Computed properties of BaSrNiO3 (Imm2)

BaSrNiO3 was built from BaSrCuO3 (Imm2; itself made from Sr2CuO3 by substitution) by replacing Cu by Ni.

The geometry is from PBEsol (VASP, 520 eV cutoff) under symmetry constraints. Values from the machine-learned potential CHGNet 0.3.0 follow a separate relaxation.

Computing times, on virtual CPUs of a shared server
Method | k-points | One run
PBEsol (VASP) | 10×10×10 | 3.6 min on 4 CPUs
CHGNet 0.3.0 | n/a | under 1 s on 1 CPU
One run is the wall time to compute the 6-atom cell from scratch, at fixed geometry with those k-points, plus any analysis of its bands, orbitals and charges, which differs between methods.

PBEsol often misses the gap of magnetic compounds like this one. The spins were started parallel, and another order may lie lower.

The crystal is orthorhombic, Imm2 (No. 44), with a = 3.752 Å, b = 3.837 Å, c = 12.674 Å. Its sites are O 2a (0, 0, 0.9912), 2b (1/2, 0, 0.3522), 2b (0, 1/2, 0.1529); Ni 2b (0, 1/2, 0.0010); Sr 2b (0, 1/2, 0.3564); Ba 2b (1/2, 0, 0.1463).

Method | Formation energy (eV/atom) | Spin moment per atom (μB) | Volume per atom (Å³) | Bulk modulus (GPa)
PBEsol | −2.124 | 0.02 | 15.21 | n/a
CHGNet 0.3.0 | n/a | n/a | 16.42 | 74

It has no band gap in PBEsol, and the states at the Fermi level are mainly Ni d and O p.

At 0 K, CHGNet 0.3.0 finds no imaginary vibration in a supercell of 24 atoms.